Relaxed structures: Cd5Se4Te

In Cd5Se4Te, one Cd atom in 15 (next to 4 Se) was replaced by Ag or Bi. All runs used one cell of 30 atoms, in which the atoms and the lattice relaxed.

Cd5Se4Te (Cm), relaxed in PBEsol (VASP):
{"group": "Cm", "cell": {"a": 7.549, "b": 21.824, "c": 4.364, "beta": 125.3}, "sites": [["Cd", "2a", 0.4723, 0.5, 0.9722], ["Cd", "4b", 0.0055, 0.394, 0.0056], ["Cd", "4b", 0.0082, 0.1995, 0.0082], ["Se", "4b", 0.2486, 0.3968, 0.7486], ["Se", "4b", 0.251, 0.203, 0.7509], ["Te", "2a", 0.2513, 0, 0.7512]]}

Ag substituting for Cd (next to 4 Se) in Cd5Se4Te (Cm), 1 in 15, relaxed in PBEsol (VASP):
30
Lattice="-4.3398 0.0006 -6.1636 -8.6749 0.0107 6.1602 -2.1793 10.8818 -3.0762" pbc="T T T"
Te -8.688 10.881 -7.686
Cd -4.347 4.385 -6.124
Cd -4.351 8.533 -6.139
Cd -8.715 8.566 -6.11
Se -6.52 4.428 -4.614
Se -10.858 8.605 -4.593
Se -6.523 8.634 -4.623
Cd -10.859 10.868 -3.293
Cd -6.522 10.883 -3.26
Cd -2.161 2.321 -3.056
Cd -6.518 2.318 -3.05
Ag -10.837 6.545 -3.032
Cd -6.538 6.539 -3
Cd -2.147 6.536 -3.008
Se -4.339 2.248 -1.552
Se -12.979 6.477 -1.564
Se -8.721 6.475 -1.551
Se -8.691 2.261 -1.545
Se -4.342 6.466 -1.529
Te -13.016 10.886 -1.521
Te -8.7 10.881 -1.523
Cd -8.646 4.385 0.05
Cd -8.654 8.548 0.038
Cd -4.371 4.344 0.065
Se -10.843 4.437 1.538
Se -10.849 8.641 1.531
Se -6.511 4.464 1.574
Cd -10.844 10.883 2.899
Cd -6.516 2.341 3.091
Se -8.674 2.261 4.624

Bi substituting for Cd (next to 4 Se) in Cd5Se4Te (Cm), 1 in 15, relaxed in PBEsol (VASP):
30
Lattice="-4.3936 0.044 -6.2026 -8.8088 -0.0067 6.2179 -2.2278 10.9474 -3.1572" pbc="T T T"
Cd -8.761 8.667 -6.305
Cd -4.489 8.656 -6.168
Cd -4.419 4.26 -6.14
Se -11.039 8.901 -4.927
Se -6.613 4.412 -4.677
Se -6.669 8.719 -4.674
Cd -2.279 6.532 -3.16
Cd -6.52 6.564 -3.151
Cd -6.594 2.329 -3.052
Cd -2.214 2.283 -3.087
Bi -11.013 7.083 -2.747
Se -8.798 2.313 -1.58
Se -4.395 2.257 -1.574
Se -4.397 6.459 -1.588
Te -13.228 10.905 -1.618
Se -8.567 6.422 -1.458
Se -13.452 6.457 -1.428
Cd -8.821 0.078 -0.204
Cd -4.42 0.034 -0.139
Cd -8.924 8.661 -0.121
Cd -4.45 4.344 0.057
Cd -8.714 4.292 0.158
Te -2.18 0.003 1.514
Te -6.646 0.065 1.529
Se -11.001 4.378 1.517
Se -11.049 8.644 1.471
Se -6.56 4.578 1.658
Cd -11.022 10.907 2.857
Cd -6.593 2.387 3.121
Se -8.803 2.193 4.595
